Crystal record: Bi3TiAl2O9 (P-3m1)

Bi3TiAl2O9 was derived from La3TiAl2O9 (P-3m1) by replacing La by Bi.

Structure relaxed by r2SCAN in the program VASP. Also run on that structure: rMS-RPBEl (VASP). Relaxed separately: the machine-learned potential MACE-MPA-0.

Computing times, on virtual CPUs of a shared Intel Xeon server
Method | k-points | One run
r2SCAN (VASP) | 6×6×5 | not given
r2SCAN (GPAW) | 6×6×5 | 15 min on 8 CPUs
rMS-RPBEl (VASP) | 6×6×5 | not given
MACE-MPA-0 | n/a | under 1 s on 1 CPU
One run is the wall time to compute the 15-atom cell from scratch, at fixed geometry with those k-points, plus any analysis of its bands, orbitals and charges, which differs between methods.

A machine-learned potential finds that this structure, once disturbed, distorts and gains at least 58 meV per atom. rMS-RPBEl is a regularised meta-GGA “made simple”, meant for molecules on metals. The density of states is a broadened average over interpolated bands, and can be 20% or more from the value at the Fermi level itself.

The crystal is trigonal, P-3m1 (No. 164), with a = 5.402 Å, c = 6.663 Å. Its sites are O 3e (0, 1/2, 0), 6i (0.3352, 0.1676, 0.325); Al 2d (2/3, 1/3, 0.167); Ti 1b (0, 0, 1/2); Bi 1a (0, 0, 0), 2d (1/3, 2/3, 0.308).

Formation energy (eV/atom): r2SCAN gives −2.211, MACE-MPA-0 gives −2.166
Volume per atom (Å³): r2SCAN gives 11.22, MACE-MPA-0 gives 11.48
Density of states within 0.4 eV of E_F (states/eV per atom): r2SCAN gives 0.28, rMS-RPBEl gives 0.24

It has no band gap in r2SCAN, and the states at the Fermi level are mainly Bi p and Ti d.

At 0 K, MACE-MPA-0 finds it unstable, with imaginary vibration at the zone centre (down to 139i cm⁻¹).